Relaxed structures: PtCuAl4

Hydrostatic pressure was applied to PtCuAl4. The atoms and the lattice relaxed at each pressure.

PtCuAl4 (Cmmm), unstable to distortion according to a learned potential, relaxed in PBE (CP2K):
{"group": "Cmmm", "cell": {"a": 5.781, "b": 8.439, "c": 4.226}, "sites": [["Al", "4e", 0.25, 0.25, 0], ["Al", "4h", 0.2432, 0.5, 0.5], ["Cu", "2b", 0, 0.5, 0], ["Pt", "2a", 0, 0, 0]]}

PtCuAl4 (Cmmm), at 3 GPa, relaxed in r2SCAN (VASP):
{"group": "Cmmm", "cell": {"a": 5.68, "b": 8.308, "c": 4.152}, "sites": [["Al", "4e", 0.25, 0.25, 0], ["Al", "4h", 0.2417, 0.5, 0.5], ["Cu", "2b", 0, 0.5, 0], ["Pt", "2a", 0, 0, 0]]}

PtCuAl4 (Cmmm), at 3 GPa, relaxed in PBEsol (VASP):
{"group": "Cmmm", "cell": {"a": 5.667, "b": 8.305, "c": 4.15}, "sites": [["Al", "4e", 0.25, 0.25, 0], ["Al", "4h", 0.2418, 0.5, 0.5], ["Cu", "2b", 0, 0.5, 0], ["Pt", "2a", 0, 0, 0]]}

PtCuAl4 (Cmmm), at 6 GPa, relaxed in r2SCAN (VASP):
{"group": "Cmmm", "cell": {"a": 5.652, "b": 8.241, "c": 4.116}, "sites": [["Al", "4e", 0.25, 0.25, 0], ["Al", "4h", 0.241, 0.5, 0.5], ["Cu", "2b", 0, 0.5, 0], ["Pt", "2a", 0, 0, 0]]}

PtCuAl4 (Cmmm), at 6 GPa, relaxed in PBEsol (VASP):
{"group": "Cmmm", "cell": {"a": 5.639, "b": 8.237, "c": 4.114}, "sites": [["Al", "4e", 0.25, 0.25, 0], ["Al", "4h", 0.2411, 0.5, 0.5], ["Cu", "2b", 0, 0.5, 0], ["Pt", "2a", 0, 0, 0]]}

PtCuAl4 (Cmmm), at 9 GPa, relaxed in r2SCAN (VASP):
{"group": "Cmmm", "cell": {"a": 5.628, "b": 8.179, "c": 4.083}, "sites": [["Al", "4e", 0.25, 0.25, 0], ["Al", "4h", 0.2404, 0.5, 0.5], ["Cu", "2b", 0, 0.5, 0], ["Pt", "2a", 0, 0, 0]]}

PtCuAl4 (Cmmm), at 9 GPa, relaxed in PBEsol (VASP):
{"group": "Cmmm", "cell": {"a": 5.613, "b": 8.175, "c": 4.081}, "sites": [["Al", "4e", 0.25, 0.25, 0], ["Al", "4h", 0.2404, 0.5, 0.5], ["Cu", "2b", 0, 0.5, 0], ["Pt", "2a", 0, 0, 0]]}

PtCuAl4 (Cmmm), at 12 GPa, relaxed in r2SCAN (VASP):
{"group": "Cmmm", "cell": {"a": 5.605, "b": 8.123, "c": 4.053}, "sites": [["Al", "4e", 0.25, 0.25, 0], ["Al", "4h", 0.2398, 0.5, 0.5], ["Cu", "2b", 0, 0.5, 0], ["Pt", "2a", 0, 0, 0]]}

PtCuAl4 (Cmmm), at 12 GPa, relaxed in PBEsol (VASP):
{"group": "Cmmm", "cell": {"a": 5.59, "b": 8.118, "c": 4.05}, "sites": [["Al", "4e", 0.25, 0.25, 0], ["Al", "4h", 0.2399, 0.5, 0.5], ["Cu", "2b", 0, 0.5, 0], ["Pt", "2a", 0, 0, 0]]}

PtCuAl4 (Cmmm), at 12 GPa, relaxed in PBE (CP2K):
{"group": "Cmmm", "cell": {"a": 5.663, "b": 8.152, "c": 4.073}, "sites": [["Al", "4e", 0.25, 0.25, 0], ["Al", "4h", 0.2403, 0.5, 0.5], ["Cu", "2b", 0, 0.5, 0], ["Pt", "2a", 0, 0, 0]]}
